Relaxed structures: PdCuSn

One point defect at a time was put into PdCuSn: Sn-on-Cu antisite; Sn-on-Pd antisite; Cu-on-Sn antisite. The perfect cell has 30 atoms. Its lattice was held, and the atoms relaxed.

PdCuSn (I4/mmm), relaxed in PBEsol:
{"group": "I4/mmm", "cell": {"a": 3.805, "c": 13.524}, "sites": [["Cu", "4c", 0, 0.5, 0], ["Pd", "4e", 0, 0, 0.1299], ["Sn", "4e", 0, 0, 0.3325]]}

A neutral Sn-on-Cu antisite in PdCuSn (I4/mmm), 30-atom cell, relaxed in r2SCAN:
{"group": "C2/m", "cell": {"a": 12.19, "b": 13.42, "c": 8.62, "beta": 135.0}, "sites": [["Cu", "2c", 0, 0, 0.5], ["Cu", "4i", 0.1027, 0, 0.9016], ["Cu", "4i", 0.1112, 0.5, 0.92], ["Cu", "4i", 0.1885, 0, 0.2814], ["Cu", "4i", 0.1928, 0.5, 0.2993], ["Pd", "4g", 0, 0.368, 0], ["Pd", "8j", 0.1007, 0.1266, 0.4007], ["Pd", "8j", 0.2005, 0.3652, 0.8013], ["Sn", "2d", 0, 0.5, 0.5], ["Sn", "4g", 0, 0.1642, 0], ["Sn", "8j", 0.104, 0.3259, 0.394], ["Sn", "8j", 0.199, 0.1629, 0.7977]]}

A neutral Sn-on-Cu antisite in PdCuSn (I4/mmm), 30-atom cell, relaxed in PBEsol:
{"group": "C2/m", "cell": {"a": 12.033, "b": 13.524, "c": 8.509, "beta": 135.0}, "sites": [["Cu", "2c", 0, 0, 0.5], ["Cu", "4i", 0.1029, 0, 0.8996], ["Cu", "4i", 0.1131, 0.5, 0.9242], ["Cu", "4i", 0.1857, 0, 0.276], ["Cu", "4i", 0.1902, 0.5, 0.3013], ["Pd", "4g", 0, 0.3689, 0], ["Pd", "8j", 0.1018, 0.1251, 0.4012], ["Pd", "8j", 0.2007, 0.3667, 0.8026], ["Sn", "2d", 0, 0.5, 0.5], ["Sn", "4g", 0, 0.167, 0], ["Sn", "8j", 0.1029, 0.3228, 0.3949], ["Sn", "8j", 0.1983, 0.1655, 0.7961]]}

A neutral Sn-on-Pd antisite in PdCuSn (I4/mmm), 30-atom cell, relaxed in r2SCAN:
{"group": "I4", "cell": {"a": 8.62, "c": 13.42}, "sites": [["Cu", "4b", 0, 0.5, 0.4], ["Cu", "8c", 0.0984, 0.7955, 0.8994], ["Cu", "8c", 0.1023, 0.7965, 0.4037], ["Pd", "2a", 0, 0, 0.5319], ["Pd", "8c", 0.099, 0.2986, 0.0324], ["Pd", "8c", 0.1108, 0.2962, 0.7688], ["Sn", "2a", 0, 0, 0.051], ["Sn", "2a", 0, 0, 0.2757], ["Sn", "2a", 0, 0, 0.7356], ["Sn", "8c", 0.1006, 0.3002, 0.5642], ["Sn", "8c", 0.1027, 0.3243, 0.2329]]}

A neutral Sn-on-Pd antisite in PdCuSn (I4/mmm), 30-atom cell, relaxed in PBEsol:
{"group": "I4", "cell": {"a": 8.509, "c": 13.524}, "sites": [["Cu", "4b", 0, 0.5, 0.3996], ["Cu", "8c", 0.0985, 0.7955, 0.8995], ["Cu", "8c", 0.1016, 0.7971, 0.404], ["Pd", "2a", 0, 0, 0.5305], ["Pd", "8c", 0.0986, 0.2998, 0.0307], ["Pd", "8c", 0.1114, 0.2966, 0.771], ["Sn", "2a", 0, 0, 0.0523], ["Sn", "2a", 0, 0, 0.2758], ["Sn", "2a", 0, 0, 0.7328], ["Sn", "8c", 0.1013, 0.2993, 0.5676], ["Sn", "8c", 0.103, 0.3244, 0.2294]]}

A neutral Cu-on-Sn antisite in PdCuSn (I4/mmm), 30-atom cell, relaxed in r2SCAN:
{"group": "I4", "cell": {"a": 8.62, "c": 13.42}, "sites": [["Cu", "2a", 0, 0, 0.0384], ["Cu", "4b", 0, 0.5, 0.404], ["Cu", "8c", 0.0964, 0.8049, 0.901], ["Cu", "8c", 0.1032, 0.8006, 0.4004], ["Pd", "2a", 0, 0, 0.264], ["Pd", "2a", 0, 0, 0.5311], ["Pd", "8c", 0.0997, 0.3015, 0.7685], ["Pd", "8c", 0.0998, 0.2904, 0.0356], ["Sn", "2a", 0, 0, 0.7347], ["Sn", "8c", 0.0964, 0.3037, 0.5628], ["Sn", "8c", 0.1008, 0.3008, 0.2378]]}

A neutral Cu-on-Sn antisite in PdCuSn (I4/mmm), 30-atom cell, relaxed in PBEsol:
{"group": "I4", "cell": {"a": 8.509, "c": 13.524}, "sites": [["Cu", "2a", 0, 0, 0.0416], ["Cu", "4b", 0, 0.5, 0.4042], ["Cu", "8c", 0.0965, 0.8051, 0.9014], ["Cu", "8c", 0.1049, 0.8018, 0.4002], ["Pd", "2a", 0, 0, 0.2658], ["Pd", "2a", 0, 0, 0.5297], ["Pd", "8c", 0.0991, 0.3017, 0.7706], ["Pd", "8c", 0.1004, 0.2917, 0.0336], ["Sn", "2a", 0, 0, 0.7315], ["Sn", "8c", 0.0966, 0.3034, 0.5663], ["Sn", "8c", 0.101, 0.2999, 0.2336]]}
